Relaxed structures: BaZrPt4

In BaZrPt4, every Ba atom was replaced by Ca or Sr. Each began in the structure of BaZrPt4, and the atoms and the lattice relaxed within its symmetry.

CaZrPt4 (F-43m), held on the lattice of BaZrPt4, relaxed in PBEsol (GPAW):
{"group": "F-43m", "cell": {"a": 7.674}, "sites": [["Ca", "4a", 0, 0, 0], ["Pt", "16e", 0.1252, 0.1252, 0.6252], ["Zr", "4c", 0.25, 0.25, 0.25]]}
